Magnetic moments of CsVW2O9 (Cccm)

The starting structure is that of RbW3O9 (Cccm), with the W on one of its sites replaced by V, and Rb replaced by Cs.

Method
VASP relaxed the atoms and the lattice in PBE+U, with PBE PAW potentials (O, V_pv, Cs_sv, W_sv), a 520 eV cutoff, Gaussian smearing of 0.05 eV, U = 3.25 eV on V d, U = 6.2 eV on W d and 4×4×3 k-points along the computed cell's own vectors. r2SCAN was run once at that geometry, with no U, from the same starting spins. The spins are collinear and spin–orbit coupling is left out, so no moment has an orbital part. An atom's moment is the part within a sphere round it, so the atoms' moments needn't add up to the cell's.

Computing times, on virtual CPUs of a shared server
Method | k-points | Work | Runs | Total CPU time
PBE+U (VASP) | 4×4×3 | 1 cell of 26 atoms, relaxed | 3 | 2.1 h
r2SCAN (VASP) | 4×4×3 | 1 cell of 26 atoms, fixed geometry | 1 | 1.9 h
A total includes any relaxation, mostly from another method's geometry, and further runs for band edges, spin states, other properties or references, whose cells and meshes can differ.

A machine-learned potential finds that the relaxed structure, once disturbed, distorts and gains about 19 meV per atom or more. The PBE+U formation energy is against the pure elements, each relaxed by the same method but with no U on V or W. It includes the fitted corrections of Wang et al. (2021) that the Materials Project uses: −0.687 eV for each O, −1.700 eV for each V and −4.438 eV for each W. In a test on known compounds, such values lay typically 0.05 eV per atom from measured enthalpies, and over 0.18 in one case of ten. It doesn't show whether the crystal is stable against other compounds.

Structure
The crystal is orthorhombic (Cccm). Its 26-atom cell in JSON:
{"lattice_angstrom": [[3.6934, -6.4668, 0.0], [3.6934, 6.4668, 0.0], [0.0, 0.0, 7.6709]], "species": ["O", "O", "O", "O", "O", "O", "O", "O", "O", "O", "O", "O", "O", "O", "O", "O", "O", "O", "V", "V", "Cs", "Cs", "W", "W", "W", "W"], "fractional": [[0.0, 0.5, 0.7509], [0.0, 0.0, 0.25], [0.5, 0.0, 0.2509], [0.5, 0.0, 0.7491], [0.0, 0.0, 0.75], [0.0, 0.5, 0.2491], [0.2937, 0.088, 0.0], [0.7091, 0.2815, 0.5], [0.912, 0.7063, 0.5], [0.7063, 0.912, 0.0], [0.7185, 0.2909, 0.0], [0.2909, 0.7185, 0.5], [0.2881, 0.0726, 0.5], [0.088, 0.2937, 0.5], [0.7119, 0.9274, 0.5], [0.2815, 0.7091, 0.0], [0.9274, 0.7119, 0.0], [0.0726, 0.2881, 0.0], [0.5, 0.0, 0.5], [0.0, 0.5, 0.0], [0.5, 0.5, 0.75], [0.5, 0.5, 0.25], [0.0, 0.0, 0.5], [0.5, 0.0, 0.0], [0.0, 0.0, 0.0], [0.0, 0.5, 0.5]]}

Spin moments in μB, in the same order of atoms:
PBE+U: 0.00 0.00 0.00 0.00 0.00 0.00 0.00 0.00 0.00 0.00 0.00 0.00 0.00 0.00 0.00 0.00 0.00 0.00 0.00 0.00 0.00 0.00 0.00 0.00 0.00 0.00
r2SCAN: 0.00 0.00 0.00 0.00 0.00 0.00 0.00 0.00 0.00 0.00 0.00 0.00 0.00 0.00 0.00 0.00 0.00 0.00 0.00 0.00 0.00 0.00 0.00 0.00 0.00 0.00

Results
Property | Method and value
Net spin moment of the 26-atom cell | PBE+U gives 0.00 μB, r2SCAN gives 0.00 μB
Formation energy | PBE+U gives −2.269 eV/atom
Volume | PBE+U gives 14.09 Å³ per atom

In PBE+U the state given has no atom with a moment of 0.1 μB or more, and a gap at the computed k-points. Its spins started with sizes of 3 μB on V and 0.6 μB on W. The crystal was first relaxed from a start with parallel spins, and one other pattern of signs was then tried at that geometry. That ended with much the same moments as the first. An order that wasn't tried may lie lower. The relaxation kept the symmetry of the atoms and their starting spins. Any distortions of under 0.02 Å were then averaged out.